Relaxed structures: Hf4NbS10

In Hf4NbS10, one S atom in 30 (site 3 of 5) was replaced by P, Cl or Sb. All runs used one cell of 45 atoms, in which the atoms and the lattice relaxed.

Hf4NbS10 (C2/m), relaxed in r2SCAN+D3(BJ)-ATM:
{"group": "C2/m", "cell": {"a": 13.382, "b": 3.575, "c": 13.749, "beta": 92.39}, "sites": [["Hf", "4i", 0.0988, 0.5, 0.804], ["Hf", "4i", 0.1989, 0, 0.6011], ["Nb", "2a", 0, 0, 0], ["S", "4i", 0.0347, 0, 0.1787], ["S", "4i", 0.0673, 0.5, 0.6201], ["S", "4i", 0.1298, 0.5, 0.9864], ["S", "4i", 0.1692, 0, 0.4172], ["S", "4i", 0.2303, 0, 0.7854]]}

Hf4NbS10 (C2/m), relaxed in HSE06+D3(BJ):
{"group": "C2/m", "cell": {"a": 12.916, "b": 3.528, "c": 13.509, "beta": 93.8}, "sites": [["Hf", "4i", 0.0987, 0.5, 0.8048], ["Hf", "4i", 0.1988, 0, 0.6015], ["Nb", "2a", 0, 0, 0], ["S", "4i", 0.04, 0, 0.1805], ["S", "4i", 0.0622, 0.5, 0.6183], ["S", "4i", 0.1337, 0.5, 0.9896], ["S", "4i", 0.1644, 0, 0.4148], ["S", "4i", 0.2355, 0, 0.7883]]}

P substituting for S (site 3 of 5) in Hf4NbS10 (C2/m), 1 in 30, relaxed in r2SCAN+D3(BJ):
45
Lattice="-6.656 -5.3805 0.0675 6.656 -5.3805 -0.0675 -0.5776 0 13.7398" pbc="T T T"
S -1.677 -8.975 0.189
Nb 0.026 -7.174 0.187
S -1.677 -5.373 0.189
S -1.836 -1.794 0.234
S 0.327 -3.557 2.434
P 0.411 -7.174 2.479
S -6.329 -5.411 2.501
Hf -1.456 -8.968 2.675
Hf -1.456 -5.38 2.675
Hf -1.483 -1.794 2.758
S 3.426 -5.379 2.904
S -3.208 -7.174 2.989
S -3.23 -3.589 2.971
S -1.123 -8.979 5.223
S -1.123 -5.369 5.223
S -1.129 -1.793 5.237
Hf 3.753 -5.366 5.444
Hf -2.86 -7.174 5.516
Hf -2.903 -3.602 5.512
S 1.992 -7.174 5.692
S 1.999 -3.577 5.7
S -4.657 -5.39 5.767
S -2.582 -7.174 8.026
S 4.066 -5.395 7.96
S -2.59 -3.572 8.027
Hf 2.255 -7.174 8.227
Hf 2.312 -3.607 8.227
Hf -4.344 -5.361 8.295
S 0.533 -8.981 8.497
S 0.533 -5.367 8.497
S 0.535 -1.794 8.494
S 2.609 -7.174 10.75
S 2.633 -3.6 10.741
S -4.024 -5.368 10.808
Hf 0.926 -1.793 10.956
Hf 0.823 -8.94 11.077
Hf 0.823 -5.408 11.077
S 5.745 -5.419 11.244
S -0.913 -7.174 11.267
S -0.911 -3.548 11.312
S 1.147 -9.01 13.526
S 1.147 -5.338 13.526
S 1.304 -1.794 13.512
Nb -0.55 -3.343 13.734
Nb -0.55 -0.244 13.734

P substituting for S (site 3 of 5) in Hf4NbS10 (C2/m), 1 in 30, relaxed in rVV10:
45
Lattice="-6.6462 -5.4262 0.0876 6.6462 -5.4262 -0.0876 -0.6173 0 13.8445" pbc="T T T"
S -1.743 -9.049 0.2
Nb 0.018 -7.235 0.179
S -1.743 -5.42 0.2
S -1.787 -1.809 0.209
P 0.459 -7.235 2.491
S 0.376 -3.602 2.468
S -6.271 -5.441 2.556
Hf -1.434 -9.039 2.734
Hf -1.434 -5.431 2.734
Hf -1.445 -1.809 2.743
S 3.416 -5.426 2.906
S -3.222 -7.235 3.014
S -3.231 -3.618 2.994
S -1.099 -9.049 5.288
S -1.099 -5.421 5.288
S -1.102 -1.809 5.285
Hf 3.754 -5.422 5.473
Hf -2.884 -7.235 5.57
Hf -2.892 -3.622 5.561
S 1.96 -7.235 5.72
S 1.963 -3.615 5.729
S -4.683 -5.429 5.817
S 4.063 -5.434 8.023
S -2.578 -7.235 8.109
S -2.583 -3.61 8.11
Hf 2.252 -7.235 8.276
Hf 2.275 -3.624 8.287
Hf -4.371 -5.419 8.375
S 0.477 -9.052 8.536
S 0.477 -5.418 8.536
S 0.479 -1.809 8.555
S 2.581 -7.235 10.834
S 2.597 -3.63 10.831
S -4.049 -5.414 10.919
Hf 0.763 -9.018 11.108
Hf 0.763 -5.452 11.108
Hf 0.852 -1.809 11.081
S -0.994 -7.235 11.35
S 5.648 -5.45 11.289
S -0.998 -3.593 11.377
S 1.146 -9.071 13.621
S 1.146 -5.399 13.621
S 1.185 -1.809 13.645
Nb -0.602 -3.565 13.838
Nb -0.602 -0.052 13.838

P substituting for S (site 3 of 5) in Hf4NbS10 (C2/m), 1 in 30, relaxed in r2SCAN+D3(BJ)-ATM:
45
Lattice="-6.6875 -5.3879 0.0553 6.6875 -5.3879 -0.0553 -0.5549 0 13.769" pbc="T T T"
S -1.676 -8.986 0.192
Nb 0.03 -7.184 0.191
S -1.676 -5.382 0.192
S -1.833 -1.796 0.231
S 0.325 -3.562 2.437
P 0.41 -7.184 2.484
S -6.362 -5.417 2.492
Hf -1.46 -8.98 2.679
Hf -1.46 -5.388 2.679
Hf -1.486 -1.796 2.759
S 3.455 -5.387 2.919
S -3.212 -7.184 2.993
S -3.233 -3.593 2.974
S -1.127 -8.991 5.229
S -1.127 -5.376 5.229
S -1.132 -1.796 5.242
Hf -2.864 -7.184 5.523
Hf 3.78 -5.373 5.463
Hf -2.907 -3.606 5.518
S 2.019 -7.184 5.711
S 2.027 -3.583 5.72
S -4.661 -5.397 5.775
S -2.587 -7.184 8.035
S 4.093 -5.403 7.98
S -2.595 -3.577 8.035
Hf 2.28 -7.184 8.248
Hf -4.349 -5.368 8.305
Hf 2.339 -3.611 8.25
S 0.558 -8.993 8.519
S 0.558 -5.374 8.519
S 0.561 -1.796 8.518
S 2.633 -7.184 10.774
S -4.031 -5.375 10.82
S 2.657 -3.605 10.765
Hf 0.95 -1.796 10.983
Hf 0.845 -8.952 11.101
Hf 0.845 -5.416 11.101
S -0.89 -7.184 11.292
S 5.801 -5.427 11.287
S -0.887 -3.553 11.342
S 1.326 -1.796 13.539
S 1.174 -9.019 13.553
S 1.174 -5.349 13.553
Nb -0.525 -3.352 13.767
Nb -0.525 -0.24 13.767

P substituting for S (site 3 of 5) in Hf4NbS10 (C2/m), 1 in 30, relaxed in HSE06+D3(BJ):
45
Lattice="-6.4583 -5.3225 0.1308 6.4583 -5.3225 -0.1308 -0.6933 0 13.5275" pbc="T T T"
S -1.667 -8.888 0.167
Nb 0.018 -7.097 0.177
S -1.667 -5.306 0.167
S -1.837 -1.774 0.215
P 0.442 -7.097 2.442
S 0.348 -3.519 2.411
S -6.11 -5.352 2.542
Hf -1.437 -8.874 2.638
Hf -1.437 -5.319 2.638
Hf -1.461 -1.774 2.726
S 3.243 -5.323 2.794
S -3.191 -7.097 2.944
S -3.215 -3.548 2.924
S -1.082 -8.883 5.167
S -1.082 -5.311 5.167
S -1.088 -1.774 5.19
Hf 3.592 -5.309 5.321
Hf -2.824 -7.097 5.453
Hf -2.866 -3.562 5.452
S 1.829 -7.097 5.555
S 1.836 -3.538 5.562
S -4.622 -5.333 5.693
S 3.921 -5.338 7.822
S -2.531 -7.097 7.951
S -2.538 -3.533 7.953
Hf 2.108 -7.097 8.08
Hf 2.163 -3.567 8.077
Hf -4.296 -5.304 8.208
S 0.381 -8.885 8.337
S 0.381 -5.309 8.337
S 0.383 -1.774 8.328
S 2.475 -7.097 10.587
S 2.499 -3.562 10.576
S -3.959 -5.309 10.707
Hf 0.785 -1.774 10.779
Hf 0.688 -8.849 10.903
Hf 0.688 -5.344 10.903
S 5.408 -5.362 10.991
S -1.05 -7.097 11.087
S -1.05 -3.509 11.122
S 1.017 -8.921 13.338
S 1.017 -5.273 13.338
S 1.181 -1.774 13.315
Nb -0.67 -3.296 13.524
Nb -0.67 -0.252 13.524

Cl substituting for S (site 3 of 5) in Hf4NbS10 (C2/m), 1 in 30, relaxed in r2SCAN+D3(BJ):
45
Lattice="-6.671 -5.3854 0.0481 6.671 -5.3854 -0.0481 -0.5387 0 13.7533" pbc="T T T"
S -1.707 -8.962 0.22
S -1.707 -5.4 0.22
S -1.99 -1.795 0.255
S 0.331 -3.598 2.438
Cl 0.324 -7.181 2.498
S -6.34 -5.378 2.486
Hf -1.51 -9.062 2.689
Hf -1.51 -5.299 2.689
Hf -1.375 -1.795 2.689
S -3.177 -7.181 2.992
S 3.457 -5.396 2.964
S -3.214 -3.58 3.012
S -1.093 -8.978 5.215
S -1.093 -5.383 5.215
S -1.087 -1.795 5.255
Hf -2.843 -7.181 5.499
Hf 3.828 -5.402 5.501
Hf -2.842 -3.574 5.549
S 2.045 -7.181 5.738
S 2.048 -3.594 5.734
S -4.623 -5.382 5.782
S -2.548 -7.181 8.045
S 4.118 -5.381 8.004
S -2.553 -3.595 8.052
Hf 2.341 -3.57 8.237
Hf 2.343 -7.181 8.273
Hf -4.33 -5.405 8.285
S 0.58 -8.974 8.549
S 0.58 -5.387 8.549
S 0.587 -1.795 8.51
S 2.671 -7.181 10.777
S -3.98 -5.398 10.831
S 2.691 -3.578 10.783
Hf 0.982 -9.05 11.059
Hf 0.982 -5.311 11.059
Hf 0.845 -1.795 11.088
S -0.895 -7.181 11.203
S 5.805 -5.386 11.24
S -0.866 -3.59 11.288
Nb -0.607 -7.181 13.478
S 1.387 -1.795 13.53
S 1.085 -8.929 13.562
S 1.085 -5.432 13.562
Nb -0.58 -3.226 13.738
Nb -0.58 -0.364 13.738

Cl substituting for S (site 3 of 5) in Hf4NbS10 (C2/m), 1 in 30, relaxed in r2SCAN+D3(BJ)-ATM:
45
Lattice="-6.7092 -5.3916 0.0319 6.7092 -5.3916 -0.0319 -0.508 0 13.7886" pbc="T T T"
S -1.706 -8.972 0.22
S -1.706 -5.405 0.22
S -1.984 -1.797 0.255
S 0.329 -3.601 2.44
Cl 0.322 -7.189 2.5
S -6.38 -5.385 2.472
Hf -1.514 -9.074 2.692
Hf -1.514 -5.304 2.692
Hf -1.38 -1.797 2.695
S -3.179 -7.189 2.996
S 3.492 -5.402 2.985
S -3.217 -3.584 3.017
S -1.097 -8.989 5.22
S -1.097 -5.389 5.22
S -1.09 -1.797 5.261
Hf -2.846 -7.189 5.507
Hf 3.863 -5.407 5.526
Hf -2.846 -3.579 5.558
S 2.08 -7.189 5.764
S -4.626 -5.388 5.791
S 2.083 -3.598 5.76
S 4.152 -5.388 8.03
S -2.552 -7.189 8.054
S -2.557 -3.598 8.062
Hf 2.375 -7.189 8.301
Hf -4.334 -5.41 8.297
Hf 2.375 -3.576 8.265
S 0.62 -1.797 8.54
S 0.613 -8.985 8.578
S 0.613 -5.393 8.578
S 2.704 -7.189 10.808
S -3.985 -5.403 10.845
S 2.724 -3.583 10.813
Hf 1.013 -9.059 11.092
Hf 1.013 -5.319 11.092
Hf 0.882 -1.797 11.116
S -0.863 -7.189 11.237
S 5.875 -5.394 11.289
S -0.834 -3.592 11.321
Nb -0.573 -7.189 13.514
S 1.119 -8.941 13.596
S 1.119 -5.436 13.596
S 1.414 -1.797 13.564
Nb -0.547 -3.234 13.772
Nb -0.547 -0.361 13.772

Cl substituting for S (site 3 of 5) in Hf4NbS10 (C2/m), 1 in 30, relaxed in HSE06+D3(BJ):
45
Lattice="-6.4843 -5.3292 0.1113 6.4843 -5.3292 -0.1113 -0.6553 0 13.5482" pbc="T T T"
S -1.694 -8.875 0.198
S -1.694 -5.336 0.198
S -1.988 -1.776 0.246
S 0.36 -3.566 2.419
Cl 0.343 -7.106 2.464
S -6.124 -5.316 2.53
Hf -1.482 -8.968 2.655
Hf -1.482 -5.244 2.655
Hf -1.341 -1.776 2.65
S -3.156 -7.106 2.946
S 3.294 -5.342 2.856
S -3.191 -3.54 2.968
S -1.059 -8.882 5.169
S -1.059 -5.329 5.169
S -1.053 -1.776 5.213
Hf -2.816 -7.106 5.439
Hf 3.674 -5.346 5.375
Hf -2.81 -3.536 5.486
S 1.886 -7.106 5.602
S 1.888 -3.558 5.596
S -4.597 -5.324 5.707
S 3.969 -5.323 7.87
S -2.512 -7.106 7.974
S -2.515 -3.559 7.981
Hf 2.195 -7.106 8.123
Hf 2.186 -3.533 8.088
Hf -4.298 -5.349 8.199
S 0.43 -1.776 8.348
S 0.422 -8.877 8.393
S 0.422 -5.334 8.393
S 2.535 -7.106 10.612
S 2.553 -3.537 10.619
S -3.931 -5.345 10.73
Hf 0.843 -8.959 10.884
Hf 0.843 -5.253 10.884
Hf 0.695 -1.776 10.92
S -1.03 -7.106 11.038
S 5.477 -5.323 10.994
S -1.008 -3.559 11.106
Nb -0.711 -7.106 13.288
S 1.271 -1.776 13.334
S 0.961 -8.842 13.38
S 0.961 -5.37 13.38
Nb -0.694 -3.183 13.537
Nb -0.694 -0.37 13.537

Sb substituting for S (site 3 of 5) in Hf4NbS10 (C2/m), 1 in 30, relaxed in r2SCAN+D3(BJ):
45
Lattice="-6.7145 -5.3893 0.0395 6.7145 -5.3893 -0.0395 -0.5247 0 13.7626" pbc="T T T"
Nb -0.109 -7.186 0.087
S -1.734 -9.003 0.168
S -1.734 -5.368 0.168
S -1.85 -1.796 0.233
S 0.301 -3.591 2.415
S -6.414 -5.391 2.454
Hf -1.565 -9.021 2.649
Sb 0.738 -7.186 2.591
Hf -1.565 -5.35 2.649
Hf -1.446 -1.796 2.742
S -3.257 -7.186 2.984
S 3.463 -5.426 2.959
S -3.252 -3.556 2.998
S -1.117 -8.974 5.182
S -1.117 -5.398 5.182
S -1.096 -1.796 5.239
Hf -2.875 -7.186 5.523
Hf 3.855 -5.38 5.51
Hf -2.86 -3.602 5.549
S 2.072 -3.602 5.73
S 2.095 -7.186 5.75
S -4.642 -5.381 5.769
S -2.572 -7.186 8.019
S 4.15 -5.394 8.013
S -2.564 -3.588 8.053
Hf 2.332 -7.186 8.286
Hf -4.338 -5.365 8.301
Hf 2.376 -3.617 8.262
S 0.608 -8.992 8.517
S 0.608 -5.379 8.517
S 0.599 -1.796 8.504
S 2.664 -7.186 10.803
S -4.028 -5.385 10.811
S 2.686 -3.597 10.772
Hf 0.969 -1.796 10.964
Hf 0.876 -8.961 11.123
Hf 0.876 -5.41 11.123
S -0.861 -7.186 11.258
S 5.844 -5.432 11.275
S -0.87 -3.55 11.315
S 1.164 -9.049 13.549
S 1.164 -5.323 13.549
S 1.354 -1.796 13.527
Nb -0.498 -3.341 13.734
Nb -0.498 -0.251 13.734

Sb substituting for S (site 3 of 5) in Hf4NbS10 (C2/m), 1 in 30, relaxed in rVV10:
45
Lattice="-6.7176 -5.4463 0.0691 6.7176 -5.4463 -0.0691 -0.585 0 13.8649" pbc="T T T"
Nb -0.142 -7.262 0.075
S -1.778 -9.101 0.165
S -1.778 -5.422 0.165
S -1.857 -1.815 0.23
S 0.321 -3.643 2.438
S -6.396 -5.434 2.507
Sb 0.758 -7.262 2.609
Hf -1.587 -9.115 2.675
Hf -1.587 -5.408 2.675
Hf -1.425 -1.815 2.76
S -3.295 -7.262 3.015
S 3.445 -5.489 2.96
S -3.272 -3.588 3.029
S -1.109 -9.064 5.232
S -1.109 -5.46 5.232
S -1.081 -1.815 5.295
Hf 3.854 -5.438 5.544
Hf -2.896 -7.262 5.587
Hf -2.863 -3.639 5.613
S 2.067 -7.262 5.772
S -4.679 -5.434 5.822
S 2.039 -3.643 5.753
S -2.586 -7.262 8.105
S 4.141 -5.449 8.074
S -2.577 -3.628 8.143
Hf 2.294 -7.262 8.336
Hf 2.34 -3.656 8.315
Hf -4.378 -5.421 8.384
S 0.549 -9.086 8.559
S 0.549 -5.437 8.559
S 0.538 -1.815 8.55
S 2.629 -7.262 10.881
S -4.068 -5.444 10.922
S 2.649 -3.633 10.853
Hf 0.906 -1.815 11.039
Hf 0.814 -9.054 11.196
Hf 0.814 -5.469 11.196
S -0.949 -7.262 11.325
S 5.764 -5.485 11.318
S -0.953 -3.592 11.387
S 1.123 -9.137 13.648
S 1.123 -5.386 13.648
S 1.302 -1.815 13.64
Nb -0.554 -3.411 13.831
Nb -0.554 -0.219 13.831

Sb substituting for S (site 3 of 5) in Hf4NbS10 (C2/m), 1 in 30, relaxed in r2SCAN+D3(BJ)-ATM:
45
Lattice="-6.758 -5.3964 0.0206 6.758 -5.3964 -0.0206 -0.4892 0 13.7985" pbc="T T T"
Nb -0.107 -7.195 0.092
S -1.732 -9.013 0.171
S -1.732 -5.377 0.171
S -1.848 -1.799 0.231
S -6.46 -5.4 2.438
S 0.298 -3.594 2.417
Sb 0.743 -7.195 2.596
Hf -1.567 -9.033 2.653
Hf -1.567 -5.357 2.653
Hf -1.45 -1.799 2.743
S -3.258 -7.195 2.988
S 3.503 -5.432 2.98
S -3.255 -3.562 3.001
S -1.122 -8.986 5.187
S -1.122 -5.404 5.187
S -1.103 -1.799 5.242
Hf -2.879 -7.195 5.529
Hf 3.891 -5.388 5.533
Hf -2.867 -3.606 5.554
S 2.132 -7.195 5.776
S -4.647 -5.388 5.778
S 2.111 -3.606 5.757
S -2.578 -7.195 8.027
S 4.189 -5.401 8.039
S -2.569 -3.593 8.059
Hf 2.37 -7.195 8.315
Hf -4.343 -5.372 8.311
Hf 2.415 -3.622 8.291
S 0.647 -9.004 8.549
S 0.647 -5.386 8.549
S 0.638 -1.799 8.534
S 2.703 -7.195 10.833
S -4.034 -5.393 10.823
S 2.724 -3.601 10.803
Hf 1.007 -1.799 10.996
Hf 0.914 -8.973 11.156
Hf 0.914 -5.418 11.156
S -0.822 -7.195 11.294
S 5.926 -5.439 11.329
S -0.832 -3.555 11.349
S 1.201 -9.061 13.584
S 1.201 -5.329 13.584
S 1.39 -1.799 13.562
Nb -0.461 -3.347 13.771
Nb -0.461 -0.251 13.771

Sb substituting for S (site 3 of 5) in Hf4NbS10 (C2/m), 1 in 30, relaxed in HSE06+D3(BJ):
45
Lattice="-6.5097 -5.3299 0.1046 6.5097 -5.3299 -0.1046 -0.6434 0 13.5496" pbc="T T T"
S -1.723 -8.92 0.136
Nb -0.104 -7.106 0.086
S -1.723 -5.292 0.136
S -1.856 -1.777 0.227
S 0.325 -3.558 2.393
S -6.185 -5.325 2.498
Hf -1.551 -8.921 2.6
Sb 0.739 -7.106 2.552
Hf -1.551 -5.292 2.6
Hf -1.411 -1.777 2.725
S -3.249 -7.106 2.941
S 3.276 -5.376 2.854
S -3.234 -3.507 2.958
S -1.068 -8.872 5.117
S -1.068 -5.341 5.117
S -1.042 -1.777 5.199
Hf 3.7 -5.319 5.392
Hf -2.833 -7.106 5.457
Hf -2.81 -3.564 5.497
S 1.936 -7.106 5.612
S 1.909 -3.565 5.59
S -4.6 -5.318 5.694
S -2.516 -7.106 7.942
S 4.002 -5.335 7.88
S -2.508 -3.548 7.985
Hf 2.18 -7.106 8.139
Hf 2.223 -3.575 8.111
Hf -4.287 -5.308 8.216
S 0.444 -1.777 8.338
S 0.451 -8.893 8.352
S 0.451 -5.32 8.352
S 2.522 -7.106 10.641
S 2.548 -3.561 10.606
S -3.962 -5.322 10.71
Hf 0.83 -1.777 10.79
Hf 0.727 -8.863 10.946
Hf 0.727 -5.35 10.946
S 5.495 -5.376 11.02
S -1.011 -7.106 11.068
S -1.015 -3.507 11.125
S 1.224 -1.777 13.332
S 1.03 -8.955 13.357
S 1.03 -5.258 13.357
Nb -0.631 -3.292 13.524
Nb -0.631 -0.261 13.524
